CuAgP2N4 (I-4)

This crystal was modelled from NaPN2 (I-42d) by replacing 50% of the Na by Ag in an ordered pattern, then replacing Na by Cu.

Our DFT code relaxed the cell in PBEsol, with our DFT code's soft PAW datasets, plane waves to 420 eV, Gaussian smearing of 0.02 eV. That geometry also served for the hybrid r2SCANh (VASP). A copy was also relaxed with optB88-vdW+U (VASP; U = 5.2 eV on Cu d).

Computing times, on virtual CPUs of a shared Intel Xeon (Granite Rapids) server
Method | k-points | One run
PBEsol (our DFT code) | 7×7×7 | 72 s on 1 CPU
optB88-vdW+U (VASP) | 7×7×7 | not given
r2SCAN (our DFT code) | 7×7×7 | 40 s on 1 CPU
r2SCANh (VASP) | 4×4×4 | not given
One run is the wall time to compute the 8-atom cell from scratch, at fixed geometry with those k-points, plus any analysis of its bands, orbitals and charges, which differs between methods.

The formation energy's elemental references include orthorhombic P.

Band gap (eV): PBEsol gives 1.75, r2SCANh gives 3.08, optB88-vdW+U gives 2.35
Formation energy (eV/atom): PBEsol gives −0.166
Volume per atom (Å³): PBEsol gives 10.23, optB88-vdW+U gives 10.53
Mean static permittivity: PBEsol gives 11.8
Bulk modulus (GPa): PBEsol gives 206
Harmonic-mean electron mass (m_e): PBEsol gives 0.425, optB88-vdW+U gives 0.441

In PBEsol the gap is indirect; the valence edge is mainly Cu d. In VASP, PBEsol gives a formation energy of −0.211 eV/atom. Local-orbital LDA in the program CP2K disagrees on the formation energy, giving −0.406 eV/atom.

At 0 K, PBEsol finds no imaginary vibration at the zone centre.

data_CuAgP2N4
_symmetry_space_group_name_H-M 'I-4'
_symmetry_Int_Tables_number 82
_cell_length_a 4.624
_cell_length_b 4.624
_cell_length_c 7.653
_cell_angle_alpha 90
_cell_angle_beta 90
_cell_angle_gamma 90
loop_
_atom_site_label
_atom_site_fract_x
_atom_site_fract_y
_atom_site_fract_z
N1 0.2413 0.3505 0.3808
Ag1 0.5 0 0.25
Cu1 0 0 0.5
P1 0 0 0
P2 0 0.5 0.25